Relaxed structures: MnGa2S4

One point defect at a time was put into MnGa2S4: Ga vacancy (site 1 of 2); Ga vacancy (site 2 of 2). The perfect cell has 35 atoms. Its lattice was held, and the atoms relaxed.

MnGa2S4 (I-4), spin-polarized, relaxed in PBEsol (GPAW):
{"group": "I-4", "cell": {"a": 5.363, "c": 10.32}, "sites": [["Ga", "2b", 0, 0, 0.5], ["Ga", "2d", 0, 0.5, 0.75], ["Mn", "2c", 0, 0.5, 0.25], ["S", "8g", 0.2365, 0.2468, 0.8823]]}

A neutral Ga vacancy (site 1 of 2) in MnGa2S4 (I-4), 35-atom cell, spin-polarized, relaxed in PBEsol (GPAW):
{"group": "I-4", "cell": {"a": 11.992, "c": 10.32}, "sites": [["Ga", "2a", 0, 0, 0], ["Ga", "8g", 0.094, 0.7022, 0.5045], ["Ga", "8g", 0.101, 0.2019, 0.2468], ["Mn", "2c", 0, 0.5, 0.25], ["Mn", "8g", 0.0971, 0.2044, 0.7441], ["S", "8g", 0.0474, 0.8546, 0.3751], ["S", "8g", 0.0484, 0.3475, 0.1148], ["S", "8g", 0.0514, 0.846, 0.8801], ["S", "8g", 0.0582, 0.3497, 0.6206], ["S", "8g", 0.2475, 0.7479, 0.1209]]}

A neutral Ga vacancy (site 2 of 2) in MnGa2S4 (I-4), 35-atom cell, spin-polarized, relaxed in PBEsol (GPAW):
{"group": "I-4", "cell": {"a": 11.992, "c": 10.32}, "sites": [["Ga", "2d", 0, 0.5, 0.75], ["Ga", "8g", 0.0981, 0.1923, 0.2496], ["Ga", "8g", 0.1037, 0.6946, 0.5016], ["Mn", "2c", 0, 0.5, 0.25], ["Mn", "8g", 0.0946, 0.1986, 0.7449], ["S", "8g", 0.0328, 0.8811, 0.8696], ["S", "8g", 0.0431, 0.3412, 0.1192], ["S", "8g", 0.0501, 0.8498, 0.3867], ["S", "8g", 0.0542, 0.3553, 0.6173], ["S", "8g", 0.2477, 0.7486, 0.1272]]}
